Relaxed structures: CuAlSnSe4

In CuAlSnSe4, one Cu atom in 4 was replaced by Ni, Cd or Hg. All runs used one cell of 28 atoms, in which the atoms and the lattice relaxed.

CuAlSnSe4 (Imma), relaxed in HSE06:
{"group": "Imma", "cell": {"a": 7.554, "b": 7.7, "c": 10.756}, "sites": [["Al", "4c", 0.25, 0.25, 0.25], ["Cu", "4e", 0, 0.25, 0.6353], ["Se", "8h", 0, 0.0221, 0.2482], ["Se", "8i", 0.2489, 0.25, 0.0101], ["Sn", "4a", 0, 0, 0]]}

Ni substituting for Cu in CuAlSnSe4 (Imma), 1 in 4, spin-polarized, relaxed in r2SCAN:
28
Lattice="-7.5405 0 0 0 -7.6988 0 0 0 10.7601" pbc="T T T"
Sn 0 -3.84 0.01
Sn 0 -0.009 0.01
Se -5.637 -1.925 0.106
Se -1.903 -1.925 0.106
Ni -3.77 -5.774 1.436
Se -3.77 -3.703 2.681
Se 0 -3.695 2.695
Al -5.662 -1.925 2.693
Al -1.878 -1.925 2.693
Se 0 -0.154 2.695
Se -3.77 -0.146 2.681
Cu 0 -5.774 3.944
Se -5.674 -1.925 5.276
Se -1.867 -1.925 5.276
Sn -3.77 -3.848 5.379
Sn -3.77 -0.001 5.379
Se -5.67 -5.774 5.478
Se -1.87 -5.774 5.478
Cu 0 -1.925 6.828
Se -3.77 -7.544 8.066
Se 0 -7.538 8.081
Al -5.649 -5.774 8.057
Al -1.892 -5.774 8.057
Se -3.77 -4.004 8.066
Se 0 -4.01 8.081
Cu -3.77 -1.925 9.317
Se -5.618 -5.774 10.657
Se -1.923 -5.774 10.657

Ni substituting for Cu in CuAlSnSe4 (Imma), 1 in 4, spin-polarized, relaxed in PBEsol:
28
Lattice="-7.5107 0 0 0 -7.6117 0 0 0 10.6872" pbc="T T T"
Sn 0 -7.607 0.016
Sn 0 -3.811 0.016
Se -5.605 -1.903 0.1
Se -1.906 -1.903 0.1
Ni -3.755 -5.709 1.384
Se -3.755 -3.692 2.63
Se -3.755 -0.114 2.63
Se 0 -3.656 2.699
Al -5.636 -1.903 2.664
Al -1.875 -1.903 2.664
Se 0 -0.15 2.699
Cu 0 -5.709 3.925
Se -5.662 -1.903 5.236
Se -1.849 -1.903 5.236
Sn -3.755 -7.608 5.336
Sn -3.755 -3.81 5.336
Se -5.667 -5.709 5.448
Se -1.844 -5.709 5.448
Cu 0 -1.903 6.766
Se -3.755 -7.466 8.027
Se 0 -7.461 8.007
Al -5.629 -5.709 8.017
Al -1.882 -5.709 8.017
Se -3.755 -3.952 8.027
Se 0 -3.957 8.007
Cu -3.755 -1.903 9.263
Se -5.561 -5.709 10.619
Se -1.95 -5.709 10.619

Ni substituting for Cu in CuAlSnSe4 (Imma), 1 in 4, spin-polarized, relaxed in r2SCAN+rVV10:
28
Lattice="-7.5059 0 0 0 -7.6661 0 0 0 10.7121" pbc="T T T"
Sn 0 -3.825 0.01
Sn 0 -0.008 0.01
Se -5.608 -1.917 0.101
Se -1.898 -1.917 0.101
Ni -3.753 -5.75 1.434
Se -3.753 -3.692 2.667
Se 0 -3.681 2.687
Al -5.635 -1.917 2.681
Al -1.871 -1.917 2.681
Se 0 -0.152 2.687
Se -3.753 -0.141 2.667
Cu 0 -5.75 3.918
Se -5.652 -1.917 5.257
Se -1.854 -1.917 5.257
Se -5.648 -5.75 5.45
Se -1.858 -5.75 5.45
Sn -3.753 -3.832 5.354
Sn -3.753 -0.001 5.354
Cu 0 -1.917 6.806
Se -3.753 -7.515 8.033
Se 0 -7.509 8.041
Al -5.623 -5.75 8.021
Al -1.883 -5.75 8.021
Se -3.753 -3.984 8.033
Se 0 -3.991 8.041
Cu -3.753 -1.917 9.268
Se -5.587 -5.75 10.613
Se -1.919 -5.75 10.613

Ni substituting for Cu in CuAlSnSe4 (Imma), 1 in 4, spin-polarized, relaxed in HSE06:
28
Lattice="-7.5271 0 0 0 -7.6973 0 0 0 10.7751" pbc="T T T"
Sn 0 -3.849 0.004
Sn 0 0.001 0.004
Se -5.648 -1.924 0.12
Se -1.88 -1.924 0.12
Ni -3.764 -5.773 1.449
Se -3.764 -3.696 2.721
Se 0 -3.685 2.672
Al -5.645 -1.924 2.7
Al -1.882 -1.924 2.7
Se -3.764 -0.153 2.721
Se 0 -0.163 2.672
Cu 0 -5.773 3.934
Se -5.645 -1.924 5.275
Se -1.882 -1.924 5.275
Sn -3.764 -3.846 5.382
Sn -3.764 -0.002 5.382
Se -5.641 -5.773 5.5
Se -1.886 -5.773 5.5
Cu 0 -1.924 6.85
Se -3.764 -7.535 8.051
Se 0 -7.531 8.111
Al -5.643 -5.773 8.073
Al -1.884 -5.773 8.073
Se -3.764 -4.011 8.051
Se 0 -4.015 8.111
Cu -3.764 -1.924 9.318
Se -5.632 -5.773 10.652
Se -1.895 -5.773 10.652

Cd substituting for Cu in CuAlSnSe4 (Imma), 1 in 4, relaxed in r2SCAN:
28
Lattice="-7.6226 0 0 0 -7.7294 0 0 0 10.9554" pbc="T T T"
Se -5.649 -1.932 0.153
Se -1.973 -1.932 0.153
Cd -3.811 -5.797 1.476
Se 0 -3.733 2.716
Se 0 -0.132 2.716
Se -3.811 -3.6 2.84
Al -5.793 -1.932 2.776
Al -1.83 -1.932 2.776
Se -3.811 -0.264 2.84
Cu 0 -5.797 4.072
Se -5.76 -1.932 5.365
Se -1.862 -1.932 5.365
Se -5.728 -5.797 5.587
Se -1.894 -5.797 5.587
Sn -3.811 -3.841 5.56
Sn -3.811 -0.024 5.56
Cu 0 -1.932 6.907
Al -5.739 -5.797 8.146
Al -1.884 -5.797 8.146
Se -3.811 -7.564 8.235
Se 0 -7.583 8.185
Se -3.811 -4.03 8.235
Se 0 -4.011 8.185
Cu -3.811 -1.932 9.507
Se -5.782 -5.797 10.716
Se -1.841 -5.797 10.716
Sn 0 -3.795 10.905
Sn 0 -0.069 10.905

Cd substituting for Cu in CuAlSnSe4 (Imma), 1 in 4, relaxed in PBEsol:
28
Lattice="-7.5789 0 0 0 -7.6735 0 0 0 10.8908" pbc="T T T"
Se -5.6 -1.918 0.154
Se -1.979 -1.918 0.154
Cd -3.789 -5.755 1.468
Se 0 -3.717 2.707
Se 0 -0.12 2.707
Se -3.789 -3.571 2.817
Al -5.763 -1.918 2.759
Al -1.816 -1.918 2.759
Se -3.789 -0.265 2.817
Cu 0 -5.755 4.038
Se -5.746 -1.918 5.333
Se -1.833 -1.918 5.333
Se -5.714 -5.755 5.55
Se -1.865 -5.755 5.55
Sn -3.789 -3.812 5.531
Sn -3.789 -0.025 5.531
Cu 0 -1.918 6.869
Se 0 -7.536 8.127
Al -5.706 -5.755 8.094
Al -1.873 -5.755 8.094
Se 0 -3.974 8.127
Se -3.789 -7.513 8.207
Se -3.789 -3.997 8.207
Cu -3.789 -1.918 9.453
Se -5.741 -5.755 10.648
Se -1.838 -5.755 10.648
Sn 0 -3.765 10.841
Sn 0 -0.072 10.841

Cd substituting for Cu in CuAlSnSe4 (Imma), 1 in 4, relaxed in r2SCAN+rVV10:
28
Lattice="-7.5833 0 0 0 -7.6929 0 0 0 10.9146" pbc="T T T"
Se -5.613 -1.923 0.15
Se -1.97 -1.923 0.15
Cd -3.792 -5.77 1.477
Se 0 -3.721 2.706
Se 0 -0.125 2.706
Se -3.792 -3.585 2.832
Al -5.764 -1.923 2.766
Al -1.82 -1.923 2.766
Se -3.792 -0.262 2.832
Cu 0 -5.77 4.048
Se -5.737 -1.923 5.348
Se -1.846 -1.923 5.348
Sn -3.792 -3.822 5.541
Sn -3.792 -0.025 5.541
Se -5.704 -5.77 5.561
Se -1.88 -5.77 5.561
Cu 0 -1.923 6.89
Al -5.71 -5.77 8.114
Al -1.873 -5.77 8.114
Se 0 -7.552 8.153
Se -3.792 -7.531 8.207
Se -3.792 -4.008 8.207
Se 0 -3.988 8.153
Cu -3.792 -1.923 9.462
Se -5.747 -5.77 10.678
Se -1.837 -5.77 10.678
Sn 0 -3.777 10.864
Sn 0 -0.069 10.864

Cd substituting for Cu in CuAlSnSe4 (Imma), 1 in 4, relaxed in HSE06:
28
Lattice="-7.6146 0 0 0 -7.7309 0 0 0 10.9562" pbc="T T T"
Se -5.663 -1.933 0.164
Se -1.951 -1.933 0.164
Cd -3.807 -5.798 1.475
Se 0 -3.721 2.705
Se 0 -0.145 2.705
Se -3.807 -3.602 2.847
Al -5.788 -1.933 2.771
Al -1.827 -1.933 2.771
Se -3.807 -0.264 2.847
Cu 0 -5.798 4.062
Se -5.73 -1.933 5.353
Se -1.885 -1.933 5.353
Se -5.703 -5.798 5.597
Se -1.912 -5.798 5.597
Sn -3.807 -3.845 5.557
Sn -3.807 -0.021 5.557
Cu 0 -1.933 6.913
Al -5.731 -5.798 8.149
Al -1.883 -5.798 8.149
Se -3.807 -7.553 8.216
Se 0 -7.571 8.205
Se -3.807 -4.043 8.216
Se 0 -4.025 8.205
Cu -3.807 -1.933 9.497
Se -5.782 -5.798 10.722
Se -1.832 -5.798 10.722
Sn 0 -3.797 10.912
Sn 0 -0.068 10.912

Hg substituting for Cu in CuAlSnSe4 (Imma), 1 in 4, relaxed in r2SCAN:
28
Lattice="-7.6299 0 0 0 -7.7376 0 0 0 10.9554" pbc="T T T"
Se -5.664 -1.934 0.15
Se -1.966 -1.934 0.15
Hg -3.815 -5.803 1.536
Se 0 -3.743 2.709
Se 0 -0.126 2.709
Se -3.815 -3.58 2.845
Al -5.82 -1.934 2.77
Al -1.81 -1.934 2.77
Se -3.815 -0.289 2.845
Cu 0 -5.803 4.078
Se -5.769 -1.934 5.362
Se -1.861 -1.934 5.362
Se -5.732 -5.803 5.585
Se -1.898 -5.803 5.585
Sn -3.815 -3.843 5.566
Sn -3.815 -0.026 5.566
Cu 0 -1.934 6.902
Al -5.743 -5.803 8.141
Al -1.887 -5.803 8.141
Se -3.815 -7.572 8.239
Se 0 -7.591 8.177
Se -3.815 -4.034 8.239
Se 0 -4.015 8.177
Cu -3.815 -1.934 9.518
Se -5.787 -5.803 10.709
Se -1.843 -5.803 10.709
Sn 0 -3.807 10.895
Sn 0 -0.062 10.895

Hg substituting for Cu in CuAlSnSe4 (Imma), 1 in 4, relaxed in PBEsol:
28
Lattice="-7.5857 0 0 0 -7.6784 0 0 0 10.8973" pbc="T T T"
Se -5.611 -1.92 0.152
Se -1.975 -1.92 0.152
Hg -3.793 -5.759 1.519
Se 0 -3.727 2.702
Se 0 -0.112 2.702
Se -3.793 -3.551 2.827
Al -5.788 -1.92 2.756
Al -1.797 -1.92 2.756
Se -3.793 -0.288 2.827
Cu 0 -5.759 4.049
Se -5.753 -1.92 5.335
Se -1.833 -1.92 5.335
Sn -3.793 -3.812 5.54
Sn -3.793 -0.027 5.54
Se -5.715 -5.759 5.55
Se -1.871 -5.759 5.55
Cu 0 -1.92 6.87
Se 0 -7.541 8.123
Al -5.711 -5.759 8.093
Al -1.875 -5.759 8.093
Se 0 -3.977 8.123
Se -3.793 -7.519 8.213
Se -3.793 -3.999 8.213
Cu -3.793 -1.92 9.466
Se -5.745 -5.759 10.647
Se -1.84 -5.759 10.647
Sn 0 -3.773 10.837
Sn 0 -0.066 10.837

Hg substituting for Cu in CuAlSnSe4 (Imma), 1 in 4, relaxed in r2SCAN+rVV10:
28
Lattice="-7.59 0 0 0 -7.702 0 0 0 10.9106" pbc="T T T"
Se -5.627 -1.926 0.147
Se -1.963 -1.926 0.147
Hg -3.795 -5.777 1.538
Se 0 -3.732 2.698
Se 0 -0.119 2.698
Se -3.795 -3.564 2.834
Al -5.789 -1.926 2.758
Al -1.801 -1.926 2.758
Se -3.795 -0.287 2.834
Cu 0 -5.777 4.05
Se -5.745 -1.926 5.343
Se -1.845 -1.926 5.343
Sn -3.795 -3.824 5.544
Sn -3.795 -0.027 5.544
Se -5.707 -5.777 5.557
Se -1.883 -5.777 5.557
Cu 0 -1.926 6.885
Se 0 -7.559 8.142
Al -5.712 -5.777 8.107
Al -1.878 -5.777 8.107
Se 0 -3.994 8.142
Se -3.795 -7.541 8.21
Se -3.795 -4.012 8.21
Cu -3.795 -1.926 9.469
Se -5.751 -5.777 10.669
Se -1.839 -5.777 10.669
Sn 0 -3.789 10.851
Sn 0 -0.062 10.851

Hg substituting for Cu in CuAlSnSe4 (Imma), 1 in 4, relaxed in HSE06:
28
Lattice="-7.6255 0 0 0 -7.7435 0 0 0 10.939" pbc="T T T"
Se -5.683 -1.936 0.159
Se -1.943 -1.936 0.159
Hg -3.813 -5.808 1.522
Se 0 -3.73 2.694
Se 0 -0.142 2.694
Se -3.813 -3.586 2.838
Al -5.813 -1.936 2.759
Al -1.812 -1.936 2.759
Se -3.813 -0.286 2.838
Cu 0 -5.808 4.061
Se -5.741 -1.936 5.34
Se -1.885 -1.936 5.34
Se -5.712 -5.808 5.588
Se -1.913 -5.808 5.588
Sn -3.813 -3.85 5.553
Sn -3.813 -0.021 5.553
Cu 0 -1.936 6.899
Al -5.736 -5.808 8.134
Al -1.89 -5.808 8.134
Se -3.813 -7.564 8.213
Se 0 -7.582 8.188
Se -3.813 -4.051 8.213
Se 0 -4.034 8.188
Cu -3.813 -1.936 9.49
Se -5.791 -5.808 10.703
Se -1.834 -5.808 10.703
Sn 0 -3.81 10.887
Sn 0 -0.062 10.887
